Crystal record: La4YSe5 (I4/m)

The starting structure is a calculated one from the Alexandria database (agm006087962).

Our DFT code relaxed the cell in r2SCAN, with our DFT code's soft PAW datasets, plane waves to 500 eV, Gaussian smearing of 0.1 eV. That geometry also served for the hybrid HSE06 (our DFT code). A copy was also relaxed with PBEsol (our DFT code) and the machine-learned potential SevenNet-l3i5.

Computing times, on virtual CPUs of a shared AMD EPYC server
Method | k-points | One run
r2SCAN (our DFT code) | 6×6×6 | 76 s on 1 CPU
r2SCAN (VASP) | 6×6×6 | not given
PBEsol (our DFT code) | 6×6×6 | 52 s on 1 CPU
r2SCAN+SOC (our DFT code) | 6×6×6 | 1.7 min on 2 CPUs
HSE06 (our DFT code) | 6×6×6 | 84 s on 12 CPUs
HSE12s (our DFT code) | 6×6×6 | 98 s on 12 CPUs
SevenNet-l3i5 | n/a | under 1 s on 1 CPU
One run is the wall time to compute the 10-atom cell from scratch, at fixed geometry with those k-points, plus any analysis of its bands, orbitals and charges, which differs between methods.

HSE06 tends to make a metal's bands too wide and its moments too large, so a GGA is often nearer to measurement. The density of states is a broadened average over interpolated bands, and can be 20% or more from the value at the Fermi level itself.

data_La4YSe5
_symmetry_space_group_name_H-M 'I4/m'
_symmetry_Int_Tables_number 87
_cell_length_a 9.54
_cell_length_b 9.54
_cell_length_c 6.053
_cell_angle_alpha 90
_cell_angle_beta 90
_cell_angle_gamma 90
loop_
_atom_site_label
_atom_site_fract_x
_atom_site_fract_y
_atom_site_fract_z
Se1 0 0 0.5
Se2 0.2882 0.0991 0
Y1 0 0 0
La1 0.1968 0.4041 0

At 0 K, PBEsol finds no imaginary vibration at the zone centre.

Property | r2SCAN | HSE06 | PBEsol | SevenNet-l3i5
Formation energy (eV/atom) | −2.203 | n/a | −1.987 | −1.949
Volume per atom (Å³) | 27.54 | n/a | 26.41 | 27.60
Bulk modulus (GPa) | n/a | n/a | 79 | 74
Density of states at E_F (states/eV per atom) | 0.55 | 0.45 | 0.55 | n/a
Shear modulus (GPa) | n/a | n/a | 34 | 28
Debye temperature from elasticity (K) | n/a | n/a | 254 | 235
Highest phonon at Γ (cm⁻¹) | n/a | n/a | 194 | 178

It has no band gap in r2SCAN. It has none in HSE06 or HSE12s either.